Relaxed structures: ZrTi4N5

Biaxial strain was applied to ZrTi4N5 in the (10-10) plane. Positive strain is tensile. Indices refer to the conventional cell of the ordered crystal (R-3m). On the cubic axes of the simpler crystal in which Ti and Zr aren't told apart, (10-10) is of the type {211}. The atoms and the rest of the lattice relaxed, so that the only stress is the imposed one.

ZrTi4N5 (R-3m), relaxed in PBE (VASP):
{"group": "R-3m", "cell": {"a": 3.057, "c": 37.446}, "sites": [["N", "3b", 0, 0, 0.5], ["N", "6c", 0, 0, 0.102], ["N", "6c", 0, 0, 0.2958], ["Ti", "6c", 0, 0, 0.1991], ["Ti", "6c", 0, 0, 0.4028], ["Zr", "3a", 0, 0, 0]]}

ZrTi4N5 (R-3m), relaxed in LAK (VASP):
{"group": "R-3m", "cell": {"a": 3.075, "c": 37.729}, "sites": [["N", "3b", 0, 0, 0.5], ["N", "6c", 0, 0, 0.1019], ["N", "6c", 0, 0, 0.2957], ["Ti", "6c", 0, 0, 0.199], ["Ti", "6c", 0, 0, 0.4026], ["Zr", "3a", 0, 0, 0]]}

ZrTi4N5 (R-3m), -0.8% biaxial strain in the (10-10) plane, relaxed in PBE (VASP):
{"group": "C2/m", "cell": {"a": 5.323, "b": 3.033, "c": 12.505, "beta": 98.04}, "sites": [["N", "2d", 0, 0.5, 0.5], ["N", "4i", 0.1023, 0, 0.3059], ["N", "4i", 0.2048, 0.5, 0.1126], ["Ti", "4i", 0.0966, 0.5, 0.7916], ["Ti", "4i", 0.1989, 0, 0.5972], ["Zr", "2a", 0, 0, 0]]}

ZrTi4N5 (R-3m), -0.8% biaxial strain in the (10-10) plane, relaxed in LAK (VASP):
{"group": "C2/m", "cell": {"a": 5.353, "b": 3.05, "c": 12.599, "beta": 98.04}, "sites": [["N", "2d", 0, 0.5, 0.5], ["N", "4i", 0.1025, 0, 0.306], ["N", "4i", 0.2052, 0.5, 0.1132], ["Ti", "4i", 0.0964, 0.5, 0.7918], ["Ti", "4i", 0.1987, 0, 0.5968], ["Zr", "2a", 0, 0, 0]]}

ZrTi4N5 (R-3m), +0.8% biaxial strain in the (10-10) plane, relaxed in PBE (VASP):
{"group": "C2/m", "cell": {"a": 5.268, "b": 3.082, "c": 12.707, "beta": 98.04}, "sites": [["N", "2d", 0, 0.5, 0.5], ["N", "4i", 0.1016, 0, 0.3059], ["N", "4i", 0.2036, 0.5, 0.1126], ["Ti", "4i", 0.0979, 0.5, 0.7918], ["Ti", "4i", 0.1992, 0, 0.5972], ["Zr", "2a", 0, 0, 0]]}

ZrTi4N5 (R-3m), +0.8% biaxial strain in the (10-10) plane, relaxed in LAK (VASP):
{"group": "C2/m", "cell": {"a": 5.299, "b": 3.099, "c": 12.802, "beta": 98.01}, "sites": [["N", "2d", 0, 0.5, 0.5], ["N", "4i", 0.1015, 0, 0.3058], ["N", "4i", 0.2035, 0.5, 0.1131], ["Ti", "4i", 0.0987, 0.5, 0.7923], ["Ti", "4i", 0.1984, 0, 0.597], ["Zr", "2a", 0, 0, 0]]}

ZrTi4N5 (R-3m), +1.6% biaxial strain in the (10-10) plane, relaxed in PBE (VASP):
{"group": "C2/m", "cell": {"a": 5.241, "b": 3.106, "c": 12.807, "beta": 98.02}, "sites": [["N", "2d", 0, 0.5, 0.5], ["N", "4i", 0.1012, 0, 0.3059], ["N", "4i", 0.203, 0.5, 0.1126], ["Ti", "4i", 0.0985, 0.5, 0.792], ["Ti", "4i", 0.1993, 0, 0.5972], ["Zr", "2a", 0, 0, 0]]}

ZrTi4N5 (R-3m), +1.6% biaxial strain in the (10-10) plane, relaxed in LAK (VASP):
{"group": "C2/m", "cell": {"a": 5.273, "b": 3.124, "c": 12.902, "beta": 97.98}, "sites": [["N", "2d", 0, 0.5, 0.5], ["N", "4i", 0.1014, 0, 0.3057], ["N", "4i", 0.2031, 0.5, 0.1132], ["Ti", "4i", 0.0989, 0.5, 0.7924], ["Ti", "4i", 0.1982, 0, 0.597], ["Zr", "2a", 0, 0, 0]]}

ZrTi4N5 (R-3m), +1.6% biaxial strain in the (10-10) plane, other dimensions held, relaxed in PBE (VASP):
{"group": "C2/m", "cell": {"a": 5.295, "b": 3.106, "c": 12.804, "beta": 97.92}, "sites": [["N", "2d", 0, 0.5, 0.5], ["N", "4i", 0.1014, 0, 0.3058], ["N", "4i", 0.2032, 0.5, 0.1123], ["Ti", "4i", 0.0981, 0.5, 0.792], ["Ti", "4i", 0.1993, 0, 0.5973], ["Zr", "2a", 0, 0, 0]]}

ZrTi4N5 (R-3m), +1.6% biaxial strain in the (10-10) plane, other dimensions held, relaxed in LAK (VASP):
{"group": "C2/m", "cell": {"a": 5.325, "b": 3.124, "c": 12.9, "beta": 97.91}, "sites": [["N", "2d", 0, 0.5, 0.5], ["N", "4i", 0.1014, 0, 0.3057], ["N", "4i", 0.2032, 0.5, 0.1128], ["Ti", "4i", 0.0989, 0.5, 0.7923], ["Ti", "4i", 0.1985, 0, 0.597], ["Zr", "2a", 0, 0, 0]]}
